Computed properties of NiSiGe (Pmn21)

NiSiGe was built from PtGe2 (Pnnm) by replacing 50% of the Ge by Si in an ordered pattern, then replacing Pt by Ni.

We optimised the atoms and lattice with plane-wave r2SCAN in our DFT code, keeping the symmetry. For comparison we relaxed it with the hybrid HSE06 (our DFT code), PBEsol (our DFT code) and the machine-learned potential PET-OMat-S.

Computing times, on virtual CPUs of a shared AMD EPYC server
Method | k-points | One run
r2SCAN (our DFT code) | 7×6×13 | 90 s on 1 CPU
PBEsol (our DFT code) | 7×6×13 | 58 s on 1 CPU
OFR2 (VASP) | 7×6×13 | not given
HSE06 (our DFT code) | 6×5×11 | 67 s on 4 CPUs
PET-OMat-S | n/a | under 1 s on 1 CPU
PBEsol+DMFT (w2dynamics) | 14×6×6 | not given
One run is the wall time to compute the 6-atom cell from scratch, at fixed geometry with those k-points, plus any analysis of its bands, orbitals and charges, which differs between methods. DMFT's k-points and times are for primitive cells, which can have fewer atoms, and one run covers its bands and all the iterations of its loop.

The properties listed below are for a state with no moment on Ni. HSE06 tends to make a metal's bands too wide and its moments too large, so a GGA is often nearer to measurement. The density of states is a broadened average over interpolated bands, and can be 20% or more from the value at the Fermi level itself.

The crystal is orthorhombic (Pmn21). Its primitive cell in JSON:
{"lattice_angstrom": [[5.6153, 0.0, 0.0], [0.0, 5.6792, 0.0], [0.0, 0.0, 2.7077]], "species": ["Si", "Si", "Ge", "Ge", "Ni", "Ni"], "fractional": [[0.1893, 0.3757, 0.0], [0.3107, 0.8757, 0.5], [0.826, 0.6175, 0.0], [0.674, 0.1175, 0.5], [0.0104, 0.0068, 0.0], [0.4896, 0.5068, 0.5]]}

Property | r2SCAN | HSE06 | PBEsol | PET-OMat-S
Formation energy (eV/atom) | −0.103 | −0.160 | −0.246 | −0.156
Volume per atom (Å³) | 14.39 | 14.28 | 14.18 | 14.68
Bulk modulus (GPa) | n/a | 130 | 137 | 117
Density of states at E_F (states/eV per atom) | 0.33 | 0.23 | 0.35 | n/a
Shear modulus (GPa) | n/a | n/a | 64 | 41
Debye temperature from elasticity (K) | n/a | n/a | 441 | 358
Highest phonon at Γ (cm⁻¹) | 384 | 388 | 393 | 376

It has no band gap in r2SCAN, and the states at the Fermi level are mainly Ni d, Ge p and Si p. It has none in HSE06 either. Dynamical mean-field theory (PBEsol+DMFT in w2dynamics; U = 8.5 eV and J = 0.93 eV on Ni d) describes the paramagnet at 600 K. Such results depend on U and J. The paramagnet is a Fermi liquid. It has a mass enhancement of 1.1 and no large unscreened d moment.

At 0 K, r2SCAN finds no imaginary vibration at the zone centre.